Relaxed structures: Li2SnN2

Films of Li2SnN2 with (10-11) faces were cut to different thicknesses. Each has the bulk's composition, and bare surfaces. Indices refer to the conventional cell of the ordered crystal (P-3m1). The in-plane lattice was held at the bulk's, and all atoms relaxed.

The (10-11) surface of Li2SnN2 (P-3m1), 5.1 Å film, relaxed in PBE (VASP):
10
Lattice="6.4023 0 0 -0.8458 3.1804 0 0 0 16.9897" pbc="T T F"
Li 0.857 1.931 6.318
N 0.195 0.052 6.973
Sn 4.785 1.273 7.322
N 2.828 2.455 7.416
Li 2.051 0.545 7.844
Li 0.122 0.033 9.145
N 4.901 1.304 9.573
Sn 2.945 2.486 9.668
N 1.979 0.526 10.017
Li 0.47 1.828 10.672

The (10-11) surface of Li2SnN2 (P-3m1), 7.6 Å film, relaxed in PBE (VASP):
15
Lattice="6.4023 0 0 -0.8458 3.1804 0 0 0 19.5194" pbc="T T F"
Li 0.852 1.929 6.324
N 0.193 0.051 6.955
Sn 4.77 1.269 7.302
N 2.833 2.456 7.453
Li 2.083 0.554 7.863
Li 0.119 0.032 9.042
N 4.937 1.313 9.531
Sn 3.019 2.506 9.76
N 1.947 0.518 9.988
Li 0.362 1.799 10.477
Li 4.801 1.277 11.657
N 3.205 2.555 12.067
Sn 2.114 0.562 12.217
N 0.289 1.779 12.565
Li 5.186 3.082 13.195

The (10-11) surface of Li2SnN2 (P-3m1), 10.1 Å film, relaxed in PBE (VASP):
20
Lattice="6.4023 0 0 -0.8458 3.1804 0 0 0 22.049" pbc="T T F"
Li 0.852 1.929 6.314
N 0.195 0.052 6.95
Sn 4.774 1.27 7.3
N 2.83 2.455 7.446
Li 2.08 0.553 7.851
Li 0.123 0.033 9.05
N 4.94 1.314 9.516
Sn 3.006 2.502 9.746
N 1.955 0.52 10.014
Li 0.398 1.808 10.501
Li 4.795 1.275 11.548
N 3.237 2.564 12.035
Sn 2.187 0.582 12.303
N 0.253 1.77 12.533
Li 5.069 3.051 12.999
Li 3.112 2.53 14.198
N 2.362 0.628 14.603
Sn 0.418 1.814 14.749
N 4.997 3.032 15.099
Li 4.341 1.154 15.735
